Monoclinic TaNbNP from first principles

TaNbNP was derived from TaNbAsP (Cm; itself made from NbP by substitution) by replacing As by N.

How was it computed?
Structure relaxed by r2SCAN in the program VASP. Relaxed separately: the machine-learned potential PET-OMat-S.

Computing times, on virtual CPUs of a shared Intel Xeon server
Method | k-points | One run
r2SCAN (VASP) | 12×12×6 | 3.1 min on 8 CPUs
SCAN (VASP) | 12×12×6 | 5.9 min on 4 CPUs
PET-OMat-S | n/a | under 1 s on 1 CPU
One run is the wall time to compute the 8-atom cell from scratch, at fixed geometry with those k-points, plus any analysis of its bands, orbitals and charges, which differs between methods.

The formation energy's elemental references include orthorhombic P.

Where are the atoms?
data_TaNbNP
_symmetry_space_group_name_H-M 'Cm'
_symmetry_Int_Tables_number 8
_cell_length_a 11.417
_cell_length_b 3.063
_cell_length_c 6.352
_cell_angle_alpha 90
_cell_angle_beta 104.82
_cell_angle_gamma 90
loop_
_atom_site_label
_atom_site_fract_x
_atom_site_fract_y
_atom_site_fract_z
P1 0.913 0 0.9563
P2 0.6742 0 0.5861
N1 0.9195 0 0.4539
N2 0.6699 0 0.1014
Nb1 0.5055 0 0.26
Nb2 0.2589 0 0.3567
Ta1 0.4914 0 0.7211
Ta2 0.2371 0 0.8992

What is known of its stability?
At 0 K, PET-OMat-S finds no imaginary vibration in a supercell of 16 atoms.

What does the calculation predict?
Property | r2SCAN | PET-OMat-S
Formation energy (eV/atom) | −0.932 | −0.787
Volume per atom (Å³) | 13.42 | 13.70
Bulk modulus (GPa) | n/a | 209

It has no band gap in r2SCAN.